Relaxed structures: BaPdSn

Films of BaPdSn were cut with (001) or (110) faces. Each has the bulk's composition, and bare surfaces. Indices refer to the conventional cell of the ordered crystal (P213). The in-plane lattice was held at the bulk's, and all atoms relaxed.

The (001) surface of BaPdSn (P213), 10.6 Å film, relaxed in r2SCAN:
18
Lattice="7.1572 0 0 0 7.1572 0 0 0 22.4796" pbc="T T F"
Sn 6.276 3.613 6.743
Ba 2.836 4.226 6.974
Pd 0.859 1.907 7.594
Sn 3.027 0.682 8.364
Ba 6.481 6.596 8.516
Pd 5.012 2.386 8.649
Pd 2.495 5.958 10.119
Ba 0.761 2.934 10.527
Sn 4.34 4.132 10.481
Ba 4.339 0.644 11.953
Sn 0.762 6.604 11.999
Pd 6.074 4.778 12.361
Pd 1.433 1.193 13.83
Ba 2.903 4.139 13.964
Sn 6.606 2.897 14.115
Pd 4.437 1.672 14.886
Ba 6.415 6.51 15.505
Sn 2.697 7.123 15.736

The (110) surface of BaPdSn (P213), 10.0 Å film, relaxed in r2SCAN:
24
Lattice="7.1572 0 0 0 10.1217 0 0 0 22.4821" pbc="T T F"
Ba 2.936 7.826 6.756
Sn 6.381 6.597 7.209
Ba 4.214 3.43 7.498
Pd 2.343 0.887 7.864
Sn 0.575 2.744 8.257
Pd 1.16 5.264 8.261
Pd 4.858 7.505 9.133
Sn 4.362 10.071 9.13
Ba 0.66 9.163 9.889
Pd 6.015 1.787 9.954
Sn 2.964 5.929 9.986
Ba 6.475 5.1 10.999
Ba 2.896 2.491 11.483
Sn 6.542 1.662 12.496
Pd 2.437 5.804 12.528
Ba 4.239 8.55 12.593
Pd 1.279 0.087 13.349
Sn 0.784 7.642 13.352
Pd 4.738 2.327 14.221
Sn 4.154 4.847 14.225
Pd 5.921 6.704 14.618
Ba 0.635 4.161 14.984
Sn 2.802 0.994 15.273
Ba 6.515 9.887 15.727

The (110) surface of BaPdSn (P213), 10.0 Å film, relaxed in PBEsol:
24
Lattice="7.0783 0 0 0 10.0102 0 0 0 22.4821" pbc="T T F"
Ba 2.906 7.723 6.838
Sn 6.295 6.51 7.244
Ba 4.147 3.396 7.553
Pd 2.307 0.848 7.859
Sn 0.576 2.712 8.267
Pd 1.174 5.215 8.264
Pd 4.83 7.426 9.188
Sn 4.304 9.968 9.17
Ba 0.652 9.08 9.903
Pd 5.93 1.804 9.954
Sn 2.936 5.863 10.014
Ba 6.412 5.042 10.99
Ba 2.873 2.466 11.492
Sn 6.476 1.645 12.468
Pd 2.39 5.703 12.528
Ba 4.191 8.438 12.579
Pd 1.291 0.082 13.294
Sn 0.765 7.55 13.313
Pd 4.713 2.292 14.219
Sn 4.115 4.796 14.215
Pd 5.847 6.66 14.623
Ba 0.608 4.112 14.929
Sn 2.756 0.998 15.238
Ba 6.445 9.795 15.645
